Computed properties of Sr2ScNbO6 (Amm2)

The starting structure is that of BaTiO3 (R3m), with Ti replaced by equal parts of Sc and Nb and Ba replaced by Sr in one ordered arrangement.

Method
VASP relaxed the cell in LDA, with PBE PAW potentials (O, Sc_sv, Sr_sv, Nb_sv), a 520 eV cutoff, Gaussian smearing of 0.02 eV. A copy was also relaxed with the machine-learned potential MACE-MPA-0.

Computing times, on virtual CPUs of a shared server
Method | k-points | One run
LDA (VASP) | 6×6×3 | 88 s on 1 CPU
TPSS (VASP) | 6×6×3 | 5.2 min on 1 CPU
MACE-MPA-0 | n/a | under 1 s on 1 CPU
One run is the wall time to compute the 10-atom cell from scratch, at fixed geometry with those k-points, plus any analysis of its bands, orbitals and charges, which differs between methods.

A machine-learned potential finds that this structure, once disturbed, distorts and gains at least 16 meV per atom. In LDA, the conduction edge lies off the points of symmetry and was only roughly located, which at times puts the electron mass 10% or more off.

Structure
data_Sr2ScNbO6
_symmetry_space_group_name_H-M 'Amm2'
_symmetry_Int_Tables_number 38
_cell_length_a 8.001
_cell_length_b 5.664
_cell_length_c 5.687
_cell_angle_alpha 90
_cell_angle_beta 90
_cell_angle_gamma 90
loop_
_atom_site_label
_atom_site_fract_x
_atom_site_fract_y
_atom_site_fract_z
O1 0 0.2523 0.2651
O2 0.2384 0 0.525
O3 0.5 0.2492 0.2544
Sc1 0.5 0 0.5024
Sr1 0.2787 0 0.9891
Nb1 0 0 0.4882

Sc has 6 O at 2.00 to 2.10 Å; Nb has 6 O at 1.91 to 2.11 Å.

Properties
Property | LDA | MACE-MPA-0
Band gap (eV) | 1.41 | n/a
Formation energy (eV/atom) | −3.494 | −3.187
Volume per atom (Å³) | 12.89 | 13.95
Bulk modulus (GPa) | n/a | 123
Harmonic-mean electron mass (m_e) | 0.912 | n/a

In LDA the gap is nearly direct; the valence edge is mainly O p; the conduction edge is mainly Nb d.

Experiment
A sample of this composition has been made, with a cell that fits P21/c (Barnes et al., 2006).

Stability
At 0 K, MACE-MPA-0 finds it unstable, with imaginary vibration in a supercell of 40 atoms (down to 134i cm⁻¹).